Relaxed structures: Ti4NiCu

In Ti4NiCu, every Cu atom was replaced by Pd, Ag or Au. Each began in the structure of Ti4NiCu, and the atoms and the lattice relaxed within its symmetry.

Ti4NiCu (P4/mmm), relaxed in LDA (Quantum ESPRESSO):
{"group": "P4/mmm", "cell": {"a": 2.909, "c": 9.918}, "sites": [["Cu", "1d", 0.5, 0.5, 0.5], ["Ni", "1a", 0, 0, 0], ["Ti", "2g", 0, 0, 0.3339], ["Ti", "2h", 0.5, 0.5, 0.1519]]}

Ti4NiCu (P4/mmm), relaxed in vdW-DF3-opt2 (Quantum ESPRESSO):
{"group": "P4/mmm", "cell": {"a": 2.95, "c": 10.099}, "sites": [["Cu", "1d", 0.5, 0.5, 0.5], ["Ni", "1a", 0, 0, 0], ["Ti", "2g", 0, 0, 0.3334], ["Ti", "2h", 0.5, 0.5, 0.152]]}

Ti4NiPd (P4/mmm), relaxed in PBEsol (our DFT code):
{"group": "P4/mmm", "cell": {"a": 3.023, "c": 9.745}, "sites": [["Ni", "1a", 0, 0, 0], ["Pd", "1d", 0.5, 0.5, 0.5], ["Ti", "2g", 0, 0, 0.3293], ["Ti", "2h", 0.5, 0.5, 0.1514]]}

Ti4NiPd (P4/mmm), relaxed in vdW-DF3-opt2 (Quantum ESPRESSO):
{"group": "P4/mmm", "cell": {"a": 3.032, "c": 9.813}, "sites": [["Ni", "1a", 0, 0, 0], ["Pd", "1d", 0.5, 0.5, 0.5], ["Ti", "2g", 0, 0, 0.3287], ["Ti", "2h", 0.5, 0.5, 0.1512]]}

Ti4NiPd (P4/mmm), relaxed in r2SCAN+rVV10 (our DFT code):
{"group": "P4/mmm", "cell": {"a": 3.03, "c": 9.842}, "sites": [["Ni", "1a", 0, 0, 0], ["Pd", "1d", 0.5, 0.5, 0.5], ["Ti", "2g", 0, 0, 0.3293], ["Ti", "2h", 0.5, 0.5, 0.151]]}

Ti4NiPd (P4/mmm), relaxed in HSE06 (our DFT code):
{"group": "P4/mmm", "cell": {"a": 3.017, "c": 9.974}, "sites": [["Ni", "1a", 0, 0, 0], ["Pd", "1d", 0.5, 0.5, 0.5], ["Ti", "2g", 0, 0, 0.3282], ["Ti", "2h", 0.5, 0.5, 0.1519]]}

Ti4NiAg (P4/mmm), relaxed in vdW-DF3-opt2 (Quantum ESPRESSO):
{"group": "P4/mmm", "cell": {"a": 2.962, "c": 10.672}, "sites": [["Ag", "1d", 0.5, 0.5, 0.5], ["Ni", "1a", 0, 0, 0], ["Ti", "2g", 0, 0, 0.3136], ["Ti", "2h", 0.5, 0.5, 0.1431]]}

Ti4NiAu (P4/mmm), relaxed in PBEsol (our DFT code):
{"group": "P4/mmm", "cell": {"a": 2.977, "c": 10.39}, "sites": [["Au", "1d", 0.5, 0.5, 0.5], ["Ni", "1a", 0, 0, 0], ["Ti", "2g", 0, 0, 0.3185], ["Ti", "2h", 0.5, 0.5, 0.1447]]}

Ti4NiAu (P4/mmm), relaxed in LDA (Quantum ESPRESSO):
{"group": "P4/mmm", "cell": {"a": 2.948, "c": 10.257}, "sites": [["Au", "1d", 0.5, 0.5, 0.5], ["Ni", "1a", 0, 0, 0], ["Ti", "2g", 0, 0, 0.318], ["Ti", "2h", 0.5, 0.5, 0.1444]]}

Ti4NiAu (P4/mmm), relaxed in vdW-DF3-opt2 (Quantum ESPRESSO):
{"group": "P4/mmm", "cell": {"a": 2.991, "c": 10.428}, "sites": [["Au", "1d", 0.5, 0.5, 0.5], ["Ni", "1a", 0, 0, 0], ["Ti", "2g", 0, 0, 0.3179], ["Ti", "2h", 0.5, 0.5, 0.1447]]}

Ti4NiAu (P4/mmm), relaxed in r2SCAN+rVV10 (our DFT code):
{"group": "P4/mmm", "cell": {"a": 2.987, "c": 10.469}, "sites": [["Au", "1d", 0.5, 0.5, 0.5], ["Ni", "1a", 0, 0, 0], ["Ti", "2g", 0, 0, 0.3188], ["Ti", "2h", 0.5, 0.5, 0.1446]]}

Ti4NiAu (P4/mmm), relaxed in HSE06 (our DFT code):
{"group": "P4/mmm", "cell": {"a": 2.978, "c": 10.582}, "sites": [["Au", "1d", 0.5, 0.5, 0.5], ["Ni", "1a", 0, 0, 0], ["Ti", "2g", 0, 0, 0.3176], ["Ti", "2h", 0.5, 0.5, 0.1454]]}

Ti4NiAg (P4/mmm), held on the lattice of Ti4NiCu, relaxed in r2SCAN (our DFT code):
{"group": "P4/mmm", "cell": {"a": 2.959, "c": 10.163}, "sites": [["Ag", "1d", 0.5, 0.5, 0.5], ["Ni", "1a", 0, 0, 0], ["Ti", "2g", 0, 0, 0.3161], ["Ti", "2h", 0.5, 0.5, 0.1444]]}

Ti4NiAg (P4/mmm), held on the lattice of Ti4NiCu, relaxed in PBEsol (our DFT code):
{"group": "P4/mmm", "cell": {"a": 2.94, "c": 10.06}, "sites": [["Ag", "1d", 0.5, 0.5, 0.5], ["Ni", "1a", 0, 0, 0], ["Ti", "2g", 0, 0, 0.3164], ["Ti", "2h", 0.5, 0.5, 0.1449]]}

Ti4NiAg (P4/mmm), held on the lattice of Ti4NiCu, relaxed in vdW-DF3-opt2 (Quantum ESPRESSO):
{"group": "P4/mmm", "cell": {"a": 2.951, "c": 10.098}, "sites": [["Ag", "1d", 0.5, 0.5, 0.5], ["Ni", "1a", 0, 0, 0], ["Ti", "2g", 0, 0, 0.3158], ["Ti", "2h", 0.5, 0.5, 0.1448]]}

Ti4NiAg (P4/mmm), held on the lattice of Ti4NiCu, relaxed in r2SCAN+rVV10 (our DFT code):
{"group": "P4/mmm", "cell": {"a": 2.952, "c": 10.124}, "sites": [["Ag", "1d", 0.5, 0.5, 0.5], ["Ni", "1a", 0, 0, 0], ["Ti", "2g", 0, 0, 0.3164], ["Ti", "2h", 0.5, 0.5, 0.1446]]}

Ti4NiAg (P4/mmm), held on the lattice of Ti4NiCu, relaxed in HSE06 (our DFT code):
{"group": "P4/mmm", "cell": {"a": 2.944, "c": 10.288}, "sites": [["Ag", "1d", 0.5, 0.5, 0.5], ["Ni", "1a", 0, 0, 0], ["Ti", "2g", 0, 0, 0.3143], ["Ti", "2h", 0.5, 0.5, 0.1447]]}
